Relaxed structures: Fe5Sn

Films of Fe5Sn with (10-10) faces were cut to different thicknesses. Each has the bulk's composition, and bare surfaces. Indices refer to the conventional cell of the ordered crystal (P-3m1). On the cubic axes of the simpler crystal in which Fe and Sn aren't told apart, (10-10) is of the type {211}. The in-plane lattice was held at the bulk's, and all atoms relaxed.

Fe5Sn (P-3m1), spin-polarized, relaxed in r2SCAN:
{"group": "P-3m1", "cell": {"a": 4.176, "c": 5.234}, "sites": [["Fe", "1a", 0, 0, 0], ["Fe", "2d", "1/3", "2/3", 0.2931], ["Fe", "2d", "1/3", "2/3", 0.8285], ["Sn", "1b", 0, 0, 0.5]]}

The (10-10) surface of Fe5Sn (P-3m1), 3.5 Å film, spin-polarized, relaxed in r2SCAN:
6
Lattice="4.1756 0 0 0 5.2341 0 0 0 15.3598" pbc="T T F"
Fe 0 1.282 6.36
Fe 0 4.175 6.736
Fe 2.088 0 7.68
Sn 2.088 2.617 7.68
Fe 0 1.059 8.624
Fe 0 3.953 9

The (10-10) surface of Fe5Sn (P-3m1), 3.5 Å film, spin-polarized, relaxed in PBEsol:
6
Lattice="4.0873 0 0 0 5.1497 0 0 0 15.3598" pbc="T T F"
Fe 0 1.228 6.343
Fe 0 4.067 6.805
Fe 2.044 0 7.68
Sn 2.044 2.575 7.68
Fe 0 1.082 8.555
Fe 0 3.922 9.017

The (10-10) surface of Fe5Sn (P-3m1), 7.1 Å film, spin-polarized, relaxed in r2SCAN:
12
Lattice="4.1756 0 0 0 5.2341 0 0 0 18.8996" pbc="T T F"
Fe 0 1.361 6.568
Fe 0 4.292 6.695
Sn 2.088 2.713 7.399
Fe 2.088 0.082 7.67
Fe 0 0.862 8.904
Fe 0 3.545 8.92
Fe 2.088 1.689 9.98
Fe 2.088 4.373 9.996
Fe 0 5.152 11.23
Sn 0 2.521 11.501
Fe 2.088 0.942 12.204
Fe 2.088 3.873 12.332

The (10-10) surface of Fe5Sn (P-3m1), 7.1 Å film, spin-polarized, relaxed in PBEsol:
12
Lattice="4.0873 0 0 0 5.1497 0 0 0 18.8996" pbc="T T F"
Fe 0 1.362 6.678
Fe 0 4.246 6.775
Sn 2.044 2.705 7.379
Fe 2.044 0.113 7.707
Fe 0 0.841 8.934
Fe 0 3.468 8.952
Fe 2.044 1.681 9.948
Fe 2.044 4.308 9.966
Fe 0 5.036 11.193
Sn 0 2.445 11.521
Fe 2.044 0.903 12.124
Fe 2.044 3.788 12.221

The (10-10) surface of Fe5Sn (P-3m1), 10.6 Å film, spin-polarized, relaxed in r2SCAN:
18
Lattice="4.1756 0 0 0 5.2341 0 0 0 22.4394" pbc="T T F"
Fe 0 1.388 6.534
Fe 0 4.318 6.627
Sn 2.088 2.697 7.389
Fe 2.088 0.065 7.661
Fe 0 3.608 8.819
Fe 0 0.871 8.866
Fe 2.088 1.592 9.969
Fe 2.088 4.339 10.035
Fe 0 0 11.22
Sn 0 2.617 11.22
Fe 2.088 0.895 12.405
Fe 2.088 3.642 12.47
Fe 0 1.626 13.621
Fe 0 4.363 13.574
Fe 2.088 5.169 14.778
Sn 2.088 2.537 15.05
Fe 0 0.916 15.812
Fe 0 3.846 15.906

The (10-10) surface of Fe5Sn (P-3m1), 10.6 Å film, spin-polarized, relaxed in PBEsol:
18
Lattice="4.0873 0 0 0 5.1497 0 0 0 22.4394" pbc="T T F"
Fe 0 1.346 6.638
Fe 0 4.24 6.698
Sn 2.044 2.654 7.406
Fe 2.044 0.064 7.711
Fe 0 0.838 8.916
Fe 0 3.544 8.861
Fe 2.044 1.567 9.971
Fe 2.044 4.279 10.062
Fe 0 0 11.22
Sn 0 2.575 11.22
Fe 2.044 0.87 12.377
Fe 2.044 3.582 12.469
Fe 0 4.311 13.524
Fe 0 1.606 13.578
Fe 2.044 5.085 14.729
Sn 2.044 2.496 15.034
Fe 0 0.909 15.742
Fe 0 3.803 15.801

The (10-10) surface of Fe5Sn (P-3m1), 14.2 Å film, spin-polarized, relaxed in r2SCAN:
24
Lattice="4.1756 0 0 0 5.2341 0 0 0 25.9792" pbc="T T F"
Fe 0 1.393 6.506
Fe 0 4.322 6.593
Sn 2.088 2.717 7.324
Fe 2.088 0.083 7.625
Fe 0 0.869 8.838
Fe 0 3.602 8.788
Fe 2.088 1.618 9.905
Fe 2.088 4.356 9.982
Sn 0 2.591 11.203
Fe 0 5.213 11.214
Fe 2.088 0.907 12.369
Fe 2.088 3.711 12.368
Fe 0 1.523 13.612
Fe 0 4.327 13.61
Fe 2.088 0.021 14.765
Sn 2.088 2.643 14.777
Fe 0 0.878 15.997
Fe 0 3.616 16.075
Fe 2.088 4.365 17.141
Fe 2.088 1.632 17.192
Fe 0 5.151 18.354
Sn 0 2.517 18.655
Fe 2.088 0.912 19.386
Fe 2.088 3.841 19.473

The (10-10) surface of Fe5Sn (P-3m1), 14.2 Å film, spin-polarized, relaxed in PBEsol:
24
Lattice="4.0873 0 0 0 5.1497 0 0 0 25.9792" pbc="T T F"
Fe 0 1.363 6.652
Fe 0 4.254 6.712
Sn 2.044 2.672 7.416
Fe 2.044 0.084 7.71
Fe 0 0.845 8.931
Fe 0 3.546 8.876
Fe 2.044 1.589 9.967
Fe 2.044 4.299 10.043
Sn 0 2.554 11.244
Fe 0 5.131 11.242
Fe 2.044 0.871 12.374
Fe 2.044 3.661 12.39
Fe 0 1.489 13.59
Fe 0 4.278 13.605
Fe 2.044 0.019 14.737
Sn 2.044 2.596 14.735
Fe 0 0.851 15.936
Fe 0 3.561 16.012
Fe 2.044 4.305 17.048
Fe 2.044 1.603 17.103
Fe 0 5.066 18.27
Sn 0 2.478 18.563
Fe 2.044 0.895 19.267
Fe 2.044 3.787 19.327
